Crystal record: Ba2GdWO6 (I4/mmm)

The starting structure is Materials Project mp-1519973.

Method
VASP relaxed the atoms and the lattice in PBE+U, with PBE PAW potentials (O, Ba_sv_GW, Gd, W_sv), a 520 eV cutoff, Gaussian smearing of 0.05 eV, U = 6.2 eV on W d, U = 6 eV on Gd f and 4×4×3 k-points along the computed cell's own vectors. The spins are collinear and spin–orbit coupling is left out, so no moment has an orbital part. An atom's moment is the part within a sphere round it, so the atoms' moments needn't add up to the cell's. In a test, a search of spin orders like the one below ended with antiparallel spins for three in four known antiferromagnets, and with parallel ones for seven in eight ferromagnets.

Computing times, on virtual CPUs of a shared Intel Xeon server
Method | k-points | Work | Runs | Total CPU time
PBE+U (VASP) | 4×4×3 | 1 cell of 20 atoms, relaxed | 12 | 8.4 h
A total includes any relaxation, mostly from another method's geometry, and further runs for band edges, spin states, other properties or references, whose cells and meshes can differ.

The PBE+U formation energy is against the pure elements, each relaxed by the same method but with no U on W. It includes the fitted corrections of Wang et al. (2021) that the Materials Project uses: −0.687 eV for each O and −4.438 eV for each W. In a test on known compounds, such values lay typically 0.05 eV per atom from measured enthalpies, and over 0.18 in one case of ten. It doesn't show whether the crystal is stable against other compounds.

Structure
The crystal is tetragonal (I4/mmm). Its 20-atom cell in POSCAR format:
Ba2GdWO6
1.0
0 4.3189 4.3189
0 -4.3189 4.3189
8.4821 0 0
O Ba Gd W
12 4 2 2
Direct
0 0 0.2695
0 0 0.7305
0.7632 0.2368 0.5
0.2368 0.7632 0.5
0.7632 0.7632 0.5
0.2368 0.2368 0.5
0.5 0.5 0.7695
0.5 0.5 0.2305
0.2632 0.7368 0
0.7368 0.2632 0
0.2632 0.2632 0
0.7368 0.7368 0
0.5 0 0.25
0.5 0 0.75
0 0.5 0.75
0 0.5 0.25
0 0 0
0.5 0.5 0.5
0 0 0.5
0.5 0.5 0

Spin moments in μB, in the same order of atoms:
PBE+U: 0.01 0.01 −0.01 −0.01 −0.01 −0.01 −0.01 −0.01 0.01 0.01 0.01 0.01 0.00 0.00 0.00 0.00 6.84 −6.84 −0.84 0.84

Results
Property | Method and value
Net spin moment of the 20-atom cell | PBE+U gives 0.00 μB
Formation energy | PBE+U gives −3.119 eV/atom
Volume | PBE+U gives 15.82 Å³ per atom

In PBE+U the state given has antiparallel spins that cancel, and a gap at the computed k-points. Its spins started with sizes of 7 μB on Gd and 0.6 μB on W. The cell was doubled to hold this order. The crystal was first relaxed from a start with parallel spins, and two other patterns of signs were then tried at that geometry. The lower lay 218 meV per atom of Gd or W below the first state, so it was relaxed in its turn and is the one given. The first had parallel spins, with a net moment of 16.00 μB for this cell. An order that wasn't tried may lie lower. The relaxation kept the symmetry of the atoms and their starting spins. Any distortions of under 0.02 Å were then averaged out. The crystal started in the space group Fm-3m and ended in I4/mmm. That change may belong to this one state at 0 K, and need not be seen in a sample.